Computed properties of In2GaYTe6 (P-6m2)

In2GaYTe6 was modelled from In2GaAlS6 (P-6m2; itself made from InGaO3 by substitution) by replacing Al by Fe, then replacing S by Te, then replacing Fe by Y.

Method
We optimised the atoms and lattice with plane-wave PBEsol in VASP, keeping the symmetry. For comparison we relaxed it with the machine-learned potential MACE-MPA-0.

Computing times, on virtual CPUs of a shared server
Method | k-points | Work | Runs | Total CPU time
PBEsol (VASP) | 9×9×2 | 6 cells of 10 atoms, relaxed | 43 | 3.7 h
MACE-MPA-0 | n/a | 6 cells of 10 atoms, relaxed, some with phonons and elastic constants | 125 | 0.7 min
This crystal was computed as one of a series. A total includes any relaxation, mostly from another method's geometry, and further runs for band edges, spin states, other properties or references, whose cells and meshes can differ.

A machine-learned potential finds that this structure, once disturbed, distorts and gains at least 178 meV per atom.

Structure
The crystal is hexagonal (P-6m2). Its primitive cell in extended XYZ format, in Å:
10
Lattice="4.7442 0 0 -2.3721 4.1086 0 0 0 17.5139" pbc="T T T"
Y 0 2.739 0
Te 0 2.739 3.048
Te 2.372 1.37 11.555
Te 2.372 1.37 5.959
Te 0 2.739 14.466
Te 0 0 0
Te 0 0 8.757
Ga 2.372 1.37 8.757
In 0 0 4.514
In 0 0 13

Y has 5 Te at 2.74 to 3.05 Å; In has 6 Te at 3.10 to 3.11 Å; Ga has 5 Te at 2.74 to 2.80 Å.

Properties
Property | Method and value
Formation energy (eV/atom) | PBEsol gives −0.284, MACE-MPA-0 gives −0.362
Volume per atom (Å³) | PBEsol gives 34.14, MACE-MPA-0 gives 35.67

It has no band gap in PBEsol.

Stability
At 0 K, MACE-MPA-0 finds it unstable, with imaginary vibration at the zone centre (down to 44i cm⁻¹).